Crystal record: ZrTaTi2Ge4 (Pmmm)

This crystal was built from ZrTaTi2C4 (Pmmm; itself made from HfZrC2 by substitution) by replacing C by Ge.

Method
VASP relaxed the cell in r2SCAN, with PBE PAW potentials (Ti_sv, Ge_d, Zr_sv, Ta_pv), a 520 eV cutoff, Gaussian smearing of 0.1 eV. A copy was also relaxed with PBEsol (Quantum ESPRESSO), the machine-learned potential PET-OMat-S and LAK (VASP).

Computing times, on virtual CPUs of a shared Intel Xeon server
Method | k-points | One run
r2SCAN (VASP) | 11×8×5 | not given
r2SCAN (GPAW) | 11×8×5 | 4.4 min on 8 CPUs
PBEsol (Quantum ESPRESSO) | 11×8×5 | not given
LAK (VASP) | 11×8×5 | not given
PET-OMat-S | n/a | under 1 s on 1 CPU
One run is the wall time to compute the 8-atom cell from scratch, at fixed geometry with those k-points, plus any analysis of its bands, orbitals and charges, which differs between methods.

The density of states is a broadened average over interpolated bands, and can be 20% or more from the value at the Fermi level itself.

Structure
The crystal is orthorhombic (Pmmm). Its primitive cell in POSCAR format:
ZrTaTi2Ge4
1.0
3.7276 0 0
0 5.2715 0
0 0 7.4602
Ge Ti Zr Ta
4 2 1 1
Direct
0 0.5 0.7581
0.5 0 0
0 0.5 0.2419
0.5 0 0.5
0 0 0.7509
0 0 0.2491
0.5 0.5 0.5
0.5 0.5 0

Properties
Property | r2SCAN | PBEsol | PET-OMat-S | LAK
Formation energy (eV/atom) | −0.472 | −0.457 | −0.406 | n/a
Volume per atom (Å³) | 18.32 | 17.80 | 18.52 | 18.83
Bulk modulus (GPa) | n/a | n/a | 118 | n/a
Density of states at E_F (states/eV per atom) | 0.45 | 0.48 | n/a | 0.45

It has no band gap in r2SCAN.

Stability
At 0 K, PET-OMat-S finds it unstable, with imaginary vibration at the zone centre (down to 25i cm⁻¹).